Relaxed structures: Cr2OSI2

Hydrostatic pressure was applied to Cr2OSI2. The atoms and the lattice relaxed at each pressure.

Cr2OSI2 (Pmm2), at 1 GPa, spin-polarized, relaxed in r2SCAN+rVV10 (VASP):
{"group": "Pmm2", "cell": {"a": 3.545, "b": 4.402, "c": 8.65}, "sites": [["Cr", "1b", 0, 0.5, 0.1069], ["Cr", "1c", 0.5, 0, 0.9042], ["I", "1a", 0, 0, 0.6706], ["I", "1d", 0.5, 0.5, 0.3388], ["O", "1a", 0, 0, 0.0457], ["S", "1d", 0.5, 0.5, 0.934]]}

Cr2OSI2 (Pmm2), at 1 GPa, spin-polarized, relaxed in rev-vdW-DF2 (VASP):
{"group": "Pmm2", "cell": {"a": 3.541, "b": 4.375, "c": 8.61}, "sites": [["Cr", "1b", 0, 0.5, 0.1073], ["Cr", "1c", 0.5, 0, 0.9024], ["I", "1a", 0, 0, 0.669], ["I", "1d", 0.5, 0.5, 0.3413], ["O", "1a", 0, 0, 0.0449], ["S", "1d", 0.5, 0.5, 0.9352]]}

Cr2OSI2 (Pmm2), at 1 GPa, spin-polarized, relaxed in LDA (CP2K):
{"group": "Pmm2", "cell": {"a": 3.487, "b": 4.298, "c": 8.484}, "sites": [["Cr", "1b", 0, 0.5, 0.1068], ["Cr", "1c", 0.5, 0, 0.9029], ["I", "1a", 0, 0, 0.6681], ["I", "1d", 0.5, 0.5, 0.3428], ["O", "1a", 0, 0, 0.0434], ["S", "1d", 0.5, 0.5, 0.9361]]}

Cr2OSI2 (Pmm2), at 2 GPa, spin-polarized, relaxed in r2SCAN+rVV10 (VASP):
{"group": "Pmm2", "cell": {"a": 3.532, "b": 4.388, "c": 8.502}, "sites": [["Cr", "1b", 0, 0.5, 0.108], ["Cr", "1c", 0.5, 0, 0.9032], ["I", "1a", 0, 0, 0.6663], ["I", "1d", 0.5, 0.5, 0.3431], ["O", "1a", 0, 0, 0.0473], ["S", "1d", 0.5, 0.5, 0.932]]}

Cr2OSI2 (Pmm2), at 2 GPa, spin-polarized, relaxed in rev-vdW-DF2 (VASP):
{"group": "Pmm2", "cell": {"a": 3.529, "b": 4.36, "c": 8.454}, "sites": [["Cr", "1b", 0, 0.5, 0.1086], ["Cr", "1c", 0.5, 0, 0.9012], ["I", "1a", 0, 0, 0.6644], ["I", "1d", 0.5, 0.5, 0.346], ["O", "1a", 0, 0, 0.0466], ["S", "1d", 0.5, 0.5, 0.9331]]}

Cr2OSI2 (Pmm2), at 2 GPa, spin-polarized, relaxed in LDA (CP2K):
{"group": "Pmm2", "cell": {"a": 3.477, "b": 4.285, "c": 8.349}, "sites": [["Cr", "1b", 0, 0.5, 0.108], ["Cr", "1c", 0.5, 0, 0.9017], ["I", "1a", 0, 0, 0.664], ["I", "1d", 0.5, 0.5, 0.3471], ["O", "1a", 0, 0, 0.0447], ["S", "1d", 0.5, 0.5, 0.9344]]}

Cr2OSI2 (Pmm2), at 3 GPa, spin-polarized, relaxed in r2SCAN+rVV10 (VASP):
{"group": "Pmm2", "cell": {"a": 3.521, "b": 4.375, "c": 8.38}, "sites": [["Cr", "1b", 0, 0.5, 0.109], ["Cr", "1c", 0.5, 0, 0.9025], ["I", "1a", 0, 0, 0.663], ["I", "1d", 0.5, 0.5, 0.3466], ["O", "1a", 0, 0, 0.0487], ["S", "1d", 0.5, 0.5, 0.9302]]}

Cr2OSI2 (Pmm2), at 3 GPa, spin-polarized, relaxed in rev-vdW-DF2 (VASP):
{"group": "Pmm2", "cell": {"a": 3.518, "b": 4.347, "c": 8.332}, "sites": [["Cr", "1b", 0, 0.5, 0.1095], ["Cr", "1c", 0.5, 0, 0.9004], ["I", "1a", 0, 0, 0.6611], ["I", "1d", 0.5, 0.5, 0.3495], ["O", "1a", 0, 0, 0.0481], ["S", "1d", 0.5, 0.5, 0.9314]]}

Cr2OSI2 (Pmm2), at 3 GPa, spin-polarized, relaxed in LDA (CP2K):
{"group": "Pmm2", "cell": {"a": 3.469, "b": 4.273, "c": 8.239}, "sites": [["Cr", "1b", 0, 0.5, 0.1089], ["Cr", "1c", 0.5, 0, 0.9009], ["I", "1a", 0, 0, 0.6608], ["I", "1d", 0.5, 0.5, 0.3503], ["O", "1a", 0, 0, 0.0462], ["S", "1d", 0.5, 0.5, 0.9329]]}
